Relaxed structures: TaWMo

Films of TaWMo with (010) faces were cut to different thicknesses. Each has the bulk's composition, and bare surfaces. Indices refer to the conventional cell of the ordered crystal (Amm2). The in-plane lattice was held at the bulk's, and all atoms relaxed.

TaWMo (Amm2), relaxed in r2SCAN (VASP):
{"group": "Amm2", "cell": {"a": 3.204, "b": 4.53, "c": 13.602}, "sites": [["Mo", "2a", 0, 0, 0.6694], ["Mo", "2b", 0.5, 0, 0.833], ["Ta", "2b", 0.5, 0, 0.1665], ["Ta", "2b", 0.5, 0, 0.5007], ["W", "2a", 0, 0, 0.3338], ["W", "2a", 0, 0, 0.9966]]}

TaWMo (Amm2), relaxed in PBEsol (Quantum ESPRESSO):
{"group": "Amm2", "cell": {"a": 3.18, "b": 4.496, "c": 13.497}, "sites": [["Mo", "2a", 0, 0, 0.6693], ["Mo", "2b", 0.5, 0, 0.8329], ["Ta", "2b", 0.5, 0, 0.1666], ["Ta", "2b", 0.5, 0, 0.5007], ["W", "2a", 0, 0, 0.3337], ["W", "2a", 0, 0, 0.9969]]}

The (010) surface of TaWMo (Amm2), 4.5 Å film, relaxed in r2SCAN (VASP):
12
Lattice="13.6019 0 0 0 3.2043 0 0 0 15.2507" pbc="T T F"
W 11.356 0 6.545
Ta 0.082 1.602 6.465
Ta 8.981 1.602 6.495
Mo 2.28 0 6.63
W 6.761 0 6.613
Mo 4.545 1.602 6.766
Mo 11.346 1.602 8.485
Mo 9.081 0 8.621
W 13.562 0 8.638
W 4.555 0 8.705
Ta 2.18 1.602 8.756
Ta 6.883 1.602 8.785

The (010) surface of TaWMo (Amm2), 4.5 Å film, relaxed in PBEsol (Quantum ESPRESSO):
12
Lattice="13.4947 0 0 0 3.1798 0 0 0 15.2507" pbc="T T F"
W 11.265 0 6.539
Ta 0.08 1.59 6.474
Ta 8.917 1.59 6.488
Mo 2.266 0 6.648
W 6.705 0 6.616
Mo 4.504 1.59 6.772
Mo 11.251 1.59 8.479
Mo 9.013 0 8.603
W 13.452 0 8.635
W 4.518 0 8.712
Ta 2.169 1.59 8.763
Ta 6.828 1.59 8.777

The (010) surface of TaWMo (Amm2), 6.8 Å film, relaxed in r2SCAN (VASP):
18
Lattice="13.6019 0 0 0 3.2043 0 0 0 17.5014" pbc="T T F"
Mo 2.329 0 6.537
W 6.723 0 6.524
Ta 0.02 1.602 6.512
Ta 9.045 1.602 6.515
W 11.341 0 6.591
Mo 4.542 1.602 6.573
W 4.541 0 8.751
Mo 9.077 0 8.751
W 13.587 0 8.751
Ta 2.273 1.602 8.751
Ta 6.806 1.602 8.751
Mo 11.33 1.602 8.751
W 11.341 0 10.91
Mo 4.542 1.602 10.929
Mo 2.329 0 10.964
W 6.723 0 10.977
Ta 0.02 1.602 10.99
Ta 9.045 1.602 10.986

The (010) surface of TaWMo (Amm2), 6.8 Å film, relaxed in PBEsol (Quantum ESPRESSO):
18
Lattice="13.4947 0 0 0 3.1798 0 0 0 17.5014" pbc="T T F"
W 6.68 0 6.539
Ta 0.027 1.59 6.517
Ta 8.973 1.59 6.526
Mo 2.301 0 6.556
W 11.252 0 6.618
Mo 4.501 1.59 6.595
W 4.504 0 8.751
Mo 9.002 0 8.751
W 13.484 0 8.751
Ta 2.252 1.59 8.751
Ta 6.754 1.59 8.751
Mo 11.241 1.59 8.751
Mo 2.301 0 10.946
W 11.252 0 10.883
Mo 4.501 1.59 10.907
W 6.68 0 10.962
Ta 0.027 1.59 10.984
Ta 8.973 1.59 10.975

The (010) surface of TaWMo (Amm2), 9.0 Å film, relaxed in r2SCAN (VASP):
24
Lattice="13.6019 0 0 0 3.2043 0 0 0 19.7521" pbc="T T F"
Mo 2.334 0 6.546
W 6.719 0 6.544
Ta 0.019 1.602 6.493
Ta 9.041 1.602 6.505
W 11.338 0 6.558
Mo 4.547 1.602 6.609
Mo 9.09 0 8.724
W 13.574 0 8.71
Mo 11.331 1.602 8.705
W 4.541 0 8.774
Ta 2.271 1.602 8.751
Ta 6.808 1.602 8.763
Mo 2.289 0 11.028
W 6.773 0 11.042
W 11.342 0 10.978
Ta 0.007 1.602 10.989
Mo 4.53 1.602 11.047
Ta 9.072 1.602 11.001
Mo 11.348 1.602 13.143
W 4.537 0 13.194
Mo 9.135 0 13.206
W 13.52 0 13.208
Ta 2.24 1.602 13.247
Ta 6.82 1.602 13.259

The (010) surface of TaWMo (Amm2), 9.0 Å film, relaxed in PBEsol (Quantum ESPRESSO):
24
Lattice="13.4947 0 0 0 3.1798 0 0 0 19.7521" pbc="T T F"
Ta 0.025 1.59 6.511
Ta 8.97 1.59 6.524
Mo 2.312 0 6.576
W 6.669 0 6.568
W 11.249 0 6.584
Mo 4.504 1.59 6.637
Mo 9.016 0 8.732
W 13.471 0 8.72
Mo 11.242 1.59 8.715
W 4.503 0 8.789
Ta 2.253 1.59 8.764
Ta 6.754 1.59 8.771
Mo 2.269 0 11.02
W 6.723 0 11.032
W 11.251 0 10.963
Ta 0.007 1.59 10.981
Mo 4.494 1.59 11.037
Ta 9 1.59 10.988
Mo 11.251 1.59 13.115
W 4.502 0 13.168
Mo 9.059 0 13.176
W 13.417 0 13.184
Ta 2.223 1.59 13.228
Ta 6.773 1.59 13.241
